Computed properties of Ga2SiSe (R3m)

Ga2SiSe was derived from Ga2CTe (R3m; itself made from InSb by substitution) by replacing Te by Se, then replacing C by Si.

Method
PBE+D3(BJ): plane-wave DFT (ABINIT), gave the structure

Computing times, on virtual CPUs of a shared Intel Xeon (Granite Rapids) server
Method | k-points | One run
PBE+D3(BJ) (ABINIT) | 10×10×10 | 2.7 min on 16 CPUs
r2SCAN+D3(BJ) (GPAW) | 10×10×10 | not given
One run is the wall time to compute the 4-atom cell from scratch, at fixed geometry with those k-points, plus any analysis of its bands, orbitals and charges, which differs between methods.

The density of states is a broadened average over interpolated bands, and can be 20% or more from the value at the Fermi level itself.

Structure
The crystal is trigonal (R3m). Its primitive cell in POSCAR format:
Ga2SiSe
1.0
-4.0531 0 0
-2.0265 -3.5101 0
2.0265 1.17 6.5428
Si Ga Se
1 2 1
Direct
0.8679 0.8679 0.6038
0.9895 0.9895 0.9684
0.5134 0.5134 0.5402
0.3792 0.3792 0.1376

Stability
At 0 K, local-orbital LDA in the program CP2K finds no imaginary vibration at the zone centre.

Properties
Property | PBE+D3(BJ)
Formation energy (eV/atom) | −0.175
Volume per atom (Å³) | 23.27
Density of states at E_F (states/eV per atom) | 0.11

It has no band gap in PBE+D3(BJ), and the states at the Fermi level are mainly Ga p and Si p.